Relaxed structures: AlAsSe3

One point defect at a time was put into AlAsSe3: Al vacancy; Al-on-As antisite; Se vacancy (next to 2 Al and 1 As). The perfect cell has 30 atoms. Its lattice was held, and the atoms relaxed.

AlAsSe3 (C2/m), relaxed in r2SCAN+rVV10:
{"group": "C2/m", "cell": {"a": 17.182, "b": 3.522, "c": 10.08, "beta": 119.74}, "sites": [["Al", "4i", 0.1634, 0, 0.4059], ["As", "4i", 0.0528, 0.5, 0.749], ["Se", "4i", 0.075, 0.5, 0.2072], ["Se", "4i", 0.1409, 0, 0.9239], ["Se", "4i", 0.1988, 0.5, 0.6054]]}

A neutral Al vacancy in AlAsSe3 (C2/m), 30-atom cell, spin-polarized, relaxed in r2SCAN+D3(BJ):
29
Lattice="-8.5805 -5.276 -0.4178 -8.5805 5.276 -0.4178 5.4158 0 -8.4877" pbc="T T T"
Se -6.09 -1.763 -8.265
Se -6.058 1.759 -8.307
Se 2.491 0.004 -7.847
Se -2.995 0.141 -7.294
Se -2.995 3.376 -7.294
Se -3.128 -3.517 -6.954
As -5.353 0.028 -6.781
As -5.353 3.489 -6.781
As -5.684 -3.517 -6.672
Al -10.979 -0.197 -6.113
Se -8.64 -0.001 -5.817
Al -2.399 -1.562 -5.695
Se -0.06 -1.758 -5.399
Se -0.168 1.759 -5.134
Al -9.109 1.759 -4.109
Al -9.248 -1.758 -3.997
Se -11.606 -0.951 -3.924
Se -11.486 1.759 -3.652
Al -0.667 -0.001 -3.579
Se -3.025 -0.807 -3.506
As -6.178 -0.034 -2.514
As -6.178 3.552 -2.514
As -6.592 -3.517 -2.401
Se -8.59 0.026 -2.339
Se -8.59 3.492 -2.339
Se -9.035 -3.517 -2.107
Se -14.431 0.03 -1.296
Se -5.619 1.759 -0.97
Se -5.85 -1.788 -0.878

A neutral Al vacancy in AlAsSe3 (C2/m), 30-atom cell, spin-polarized, relaxed in rVV10:
29
Lattice="-8.5068 -5.3858 -0.4257 -8.5068 5.3858 -0.4257 5.3672 0 -8.6047" pbc="T T T"
Se -6.125 -1.795 -8.457
Se -6.041 1.795 -8.516
Se 2.382 0 -8.031
Se -2.914 0.145 -7.453
Se -2.914 3.446 -7.453
Se -3.071 -3.591 -7.093
As -5.333 0.034 -6.937
As -5.333 3.556 -6.937
As -5.744 -3.591 -6.819
Al -10.858 -0.202 -6.277
Al -2.351 -1.594 -5.851
Se -8.497 0 -5.835
Se 0.009 -1.795 -5.409
Se -0.149 1.795 -5.17
Se -11.57 -0.96 -4.059
Al -9.039 1.795 -4.117
Al -9.182 -1.793 -4.008
Se -11.458 1.795 -3.712
Se -3.064 -0.835 -3.633
Al -0.675 -0.002 -3.582
As -6.077 -0.041 -2.491
As -6.077 3.631 -2.491
As -6.489 -3.591 -2.375
Se -8.554 0.027 -2.312
Se -8.554 3.563 -2.312
Se -9.014 -3.591 -2.108
Se -14.238 0.03 -1.234
Se -5.493 1.795 -0.911
Se -5.732 -1.826 -0.809

A neutral Al vacancy in AlAsSe3 (C2/m), 30-atom cell, spin-polarized, relaxed in r2SCAN+rVV10:
29
Lattice="-8.581 -5.2824 -0.416 -8.581 5.2824 -0.416 5.4185 0 -8.5001" pbc="T T T"
Se -6.088 -1.764 -8.281
Se -6.055 1.761 -8.324
Se 2.493 0.003 -7.865
Se -2.991 0.141 -7.306
Se -2.991 3.38 -7.306
Se -3.122 -3.522 -6.967
As -5.351 0.028 -6.794
As -5.351 3.493 -6.794
As -5.681 -3.522 -6.687
Al -10.977 -0.198 -6.121
Se -8.636 -0.001 -5.818
Al -2.396 -1.563 -5.705
Se -0.055 -1.76 -5.402
Se -0.168 1.761 -5.139
Al -9.108 1.761 -4.108
Al -9.247 -1.76 -3.997
Se -11.609 -0.951 -3.929
Se -11.489 1.761 -3.655
Al -0.666 -0.001 -3.581
Se -3.028 -0.809 -3.513
As -6.181 -0.033 -2.509
As -6.181 3.555 -2.509
As -6.588 -3.522 -2.4
Se -8.595 0.026 -2.335
Se -8.595 3.496 -2.335
Se -9.033 -3.522 -2.105
Se -14.429 0.029 -1.289
Se -5.623 1.761 -0.961
Se -5.848 -1.79 -0.873

A neutral Al-on-As antisite in AlAsSe3 (C2/m), 30-atom cell, relaxed in r2SCAN+D3(BJ):
30
Lattice="-8.5805 -5.276 -0.4178 -8.5805 5.276 -0.4178 5.4158 0 -8.4877" pbc="T T T"
Se -6.091 -1.898 -8.438
Se -6.091 1.898 -8.438
Al -4.682 0 -8.319
Se 2.635 0 -7.818
Se -2.926 -3.523 -7.061
Se -2.926 3.523 -7.061
Se -2.737 0 -7.041
As -5.367 -3.455 -6.782
As -5.367 3.455 -6.782
Al -11.117 0 -5.694
Se -8.668 0 -5.468
Al -2.561 -1.771 -5.318
Al -2.561 1.771 -5.318
Se -0.128 -1.769 -5.208
Se -0.128 1.769 -5.208
Se -11.699 -1.77 -4.012
Se -11.699 1.77 -4.012
Al -9.293 -1.827 -3.904
Al -9.293 1.827 -3.904
Se -3.083 0 -3.62
Al -0.66 0 -3.526
As -6.372 -3.504 -2.49
As -6.372 3.504 -2.49
As -6.455 0 -2.363
Se -8.796 -3.53 -2.147
Se -8.984 0 -2.107
Se -8.796 3.53 -2.147
Se -14.333 0 -1.379
Se -5.814 -1.755 -0.899
Se -5.814 1.755 -0.899

A neutral Al-on-As antisite in AlAsSe3 (C2/m), 30-atom cell, relaxed in rVV10:
30
Lattice="-8.5068 -5.3858 -0.4257 -8.5068 5.3858 -0.4257 5.3672 0 -8.6047" pbc="T T T"
Se -6.121 -1.907 -8.57
Se -6.121 1.907 -8.57
Al -4.663 0 -8.435
Se 2.531 0 -8.002
Se -2.882 -3.597 -7.2
Se -2.65 0 -7.187
Se -2.882 3.597 -7.2
As -5.394 -3.542 -6.91
As -5.394 3.542 -6.91
Al -11.018 0 -5.821
Se -8.538 0 -5.526
Al -2.549 -1.811 -5.437
Al -2.549 1.811 -5.437
Se -0.082 -1.8 -5.245
Se -0.082 1.8 -5.245
Se -11.65 -1.806 -4.118
Se -11.65 1.806 -4.118
Al -9.209 -1.865 -3.937
Al -9.209 1.865 -3.937
Se -3.128 0 -3.727
Al -0.664 0 -3.527
As -6.258 -3.584 -2.472
As -6.258 3.584 -2.472
As -6.304 0 -2.382
Se -8.759 -3.6 -2.144
Se -8.927 0 -2.141
Se -8.759 3.6 -2.144
Se -14.141 0 -1.314
Se -5.693 -1.784 -0.858
Se -5.693 1.784 -0.858

A neutral Al-on-As antisite in AlAsSe3 (C2/m), 30-atom cell, relaxed in r2SCAN+rVV10:
30
Lattice="-8.581 -5.2824 -0.416 -8.581 5.2824 -0.416 5.4185 0 -8.5001" pbc="T T T"
Se -6.088 -1.904 -8.458
Se -6.088 1.904 -8.458
Al -4.683 0 -8.33
Se 2.636 0 -7.833
Se -2.922 -3.527 -7.071
Se -2.922 3.527 -7.071
Se -2.736 0 -7.05
As -5.366 -3.459 -6.794
As -5.366 3.459 -6.794
Al -11.117 0 -5.7
Se -8.666 0 -5.472
Al -2.562 -1.773 -5.324
Al -2.562 1.773 -5.324
Se -0.126 -1.771 -5.214
Se -0.126 1.771 -5.214
Se -11.7 -1.772 -4.015
Se -11.7 1.772 -4.015
Al -9.291 -1.83 -3.905
Al -9.291 1.83 -3.905
Se -3.083 0 -3.623
Al -0.658 0 -3.528
As -6.371 -3.508 -2.486
As -6.371 3.508 -2.486
As -6.454 0 -2.36
Se -8.797 -3.534 -2.145
Se -8.984 0 -2.108
Se -8.797 3.534 -2.145
Se -14.331 0 -1.372
Se -5.815 -1.757 -0.892
Se -5.815 1.757 -0.892

A neutral Se vacancy (next to 2 Al and 1 As) in AlAsSe3 (C2/m), 30-atom cell, relaxed in r2SCAN+D3(BJ):
29
Lattice="-8.5805 -5.276 -0.4178 -8.5805 5.276 -0.4178 5.4158 0 -8.4877" pbc="T T T"
Se -5.989 -1.778 -8.375
Se -5.989 1.778 -8.375
Se 2.603 0 -7.973
Se -3.059 0 -7.18
Se -2.93 -3.537 -7.104
Se -2.93 3.537 -7.104
As -5.384 -3.527 -6.84
As -5.463 0 -6.813
As -5.384 3.527 -6.84
Al -11.091 0 -5.72
Al -2.597 -1.715 -5.408
Se -0.157 -1.708 -5.416
Al -2.597 1.715 -5.408
Se -0.157 1.708 -5.416
Se -8.593 0 -5.243
Al -9.253 -2.01 -4.088
Al -9.253 2.01 -4.088
Se -11.625 -1.779 -4.048
Se -11.625 1.779 -4.048
Se -3.044 0 -3.651
Al -0.626 0 -3.588
As -6.151 -3.424 -2.522
As -6.151 3.424 -2.522
Se -8.694 -3.446 -2.256
Se -8.694 3.446 -2.256
As -6.832 0 -2.125
Se -14.325 0 -1.433
Se -5.703 -1.764 -0.908
Se -5.703 1.764 -0.908

A neutral Se vacancy (next to 2 Al and 1 As) in AlAsSe3 (C2/m), 30-atom cell, relaxed in rVV10:
29
Lattice="-8.5068 -5.3858 -0.4257 -8.5068 5.3858 -0.4257 5.3672 0 -8.6047" pbc="T T T"
Se -6.001 -1.814 -8.589
Se -6.001 1.814 -8.589
Se 2.506 0 -8.176
Se -2.847 -3.611 -7.25
Se -3.023 0 -7.33
Se -2.847 3.611 -7.25
As -5.385 -3.599 -7.016
As -5.498 0 -6.978
As -5.385 3.599 -7.016
Al -10.988 0 -5.853
Al -2.58 -1.746 -5.535
Al -2.58 1.746 -5.535
Se -0.099 -1.742 -5.437
Se -0.099 1.742 -5.437
Se -8.465 0 -5.22
Se -11.588 -1.815 -4.16
Se -11.588 1.815 -4.16
Al -9.181 -2.065 -4.1
Al -9.181 2.065 -4.1
Se -3.079 0 -3.745
Al -0.632 0 -3.58
As -6.044 -3.487 -2.504
As -6.044 3.487 -2.504
Se -8.66 -3.516 -2.225
Se -8.66 3.516 -2.225
As -6.752 0 -2.047
Se -14.117 0 -1.398
Se -5.586 -1.796 -0.827
Se -5.586 1.796 -0.827

A neutral Se vacancy (next to 2 Al and 1 As) in AlAsSe3 (C2/m), 30-atom cell, relaxed in r2SCAN+rVV10:
29
Lattice="-8.581 -5.2824 -0.416 -8.581 5.2824 -0.416 5.4185 0 -8.5001" pbc="T T T"
Se -5.989 -1.78 -8.387
Se -5.989 1.78 -8.387
Se 2.604 0 -7.987
Se -3.054 0 -7.191
Se -2.926 -3.54 -7.115
Se -2.926 3.54 -7.115
As -5.383 -3.531 -6.85
As -5.383 3.531 -6.85
As -5.461 0 -6.822
Al -11.092 0 -5.727
Al -2.596 -1.717 -5.415
Se -0.153 -1.712 -5.419
Al -2.596 1.717 -5.415
Se -0.153 1.712 -5.419
Se -8.591 0 -5.251
Al -9.251 -2.009 -4.087
Se -11.627 -1.781 -4.052
Se -11.627 1.781 -4.052
Al -9.251 2.009 -4.087
Se -3.044 0 -3.655
Al -0.623 0 -3.59
As -6.155 -3.43 -2.518
As -6.155 3.43 -2.518
Se -8.697 -3.45 -2.251
Se -8.697 3.45 -2.251
As -6.824 0 -2.143
Se -14.327 0 -1.423
Se -5.705 -1.763 -0.906
Se -5.705 1.763 -0.906
